Crystal record: ZrVMo2N4 (P3m1)

The starting structure is that of MoN (P6_3/mmc), with 1/4 of the Mo replaced by Zr and 1/4 of the Mo replaced by V in one ordered arrangement.

Method
Structure relaxed by r2SCAN in the program VASP. Also run on that structure: RPA@r2SCAN (VASP). Relaxed separately: PBEsol (Quantum ESPRESSO) and the machine-learned potential PET-MAD-S 1.6.

Computing times, on virtual CPUs of a shared Intel Xeon server
Method | k-points | One run
r2SCAN (VASP) | 15×15×3 | not given
r2SCAN (GPAW) | 15×15×3 | 3.9 min on 8 CPUs
PBEsol (Quantum ESPRESSO) | 15×15×3 | not given
rSCAN (VASP) | 15×15×3 | not given
RPA@r2SCAN (VASP) | n/a | not given
PET-MAD-S 1.6 | n/a | under 1 s on 1 CPU
PBEsol+DMFT (w2dynamics) | 20×20×4 | not given
One run is the wall time to compute the 8-atom cell from scratch, at fixed geometry with those k-points, plus any analysis of its bands, orbitals and charges, which differs between methods. The RPA's time for a cell covers about twenty starts of its program, on the primitive cell and several k-meshes, which count as one run. DMFT's k-points and times are for primitive cells, which can have fewer atoms, and one run covers its bands and all the iterations of its loop.

A machine-learned potential finds that this structure, once disturbed, distorts and gains at least 8 meV per atom. The RPA's numerical error is about 5 meV per atom in a crystal with a clear gap and 15 in one without, or at times three times that, so it doesn't resolve smaller differences. The density of states is a broadened average over interpolated bands, and can be 20% or more from the value at the Fermi level itself.

Structure
The crystal is trigonal (P3m1). Its primitive cell in POSCAR format:
ZrVMo2N4
1.0
2.8865 0 0
-1.4432 2.4998 0
0 0 11.3071
N V Zr Mo
4 1 1 2
Direct
0.6667 0.3333 0.1326
0.3333 0.6667 0.3829
0.6667 0.3333 0.6019
0.3333 0.6667 0.8841
0 0 0.4944
0 0 0.7439
0 0 0.005
0 0 0.2551

Properties
Property | Method and value
Formation energy (eV/atom) | r2SCAN gives −0.903, PBEsol gives −0.973, RPA@r2SCAN gives −0.777, PET-MAD-S 1.6 gives −0.900
Volume per atom (Å³) | r2SCAN gives 10.20, PBEsol gives 9.95, PET-MAD-S 1.6 gives 10.24
Bulk modulus (GPa) | PET-MAD-S 1.6 gives 282
Density of states at E_F (states/eV per atom) | r2SCAN gives 0.46, PBEsol gives 0.45

It has no band gap in r2SCAN, and the states at the Fermi level are mainly V d and Mo d. Dynamical mean-field theory (PBEsol+DMFT in w2dynamics; U = 3.7 eV and J = 0.53 eV on Mo d; U = 5.8 eV and J = 0.64 eV on V d; a static U of 6 eV on N p) describes the paramagnet at 600 K. Such results depend on U and J, and some true Mott insulators stay metals. The paramagnet is a Fermi liquid. It has a mass enhancement of 1.4 and no large unscreened d moment.

Stability
At 0 K, PET-MAD-S 1.6 finds it unstable, with imaginary vibration in a supercell of 32 atoms (down to 222i cm⁻¹).